Relaxed structures: YTaSe2Te2

In YTaSe2Te2, every Ta atom was replaced by P, As or Nb. Each began in the structure of YTaSe2Te2, and the atoms and the lattice relaxed within its symmetry.

YAsSe2Te2 (P-6m2), held on the lattice of YTaSe2Te2, relaxed in PBE+D3(BJ) (VASP):
{"group": "P-6m2", "cell": {"a": 3.841, "c": 12.283}, "sites": [["As", "1d", "1/3", "2/3", 0.5], ["Se", "2h", "1/3", "2/3", 0.1402], ["Te", "2g", 0, 0, 0.3459], ["Y", "1a", 0, 0, 0]]}
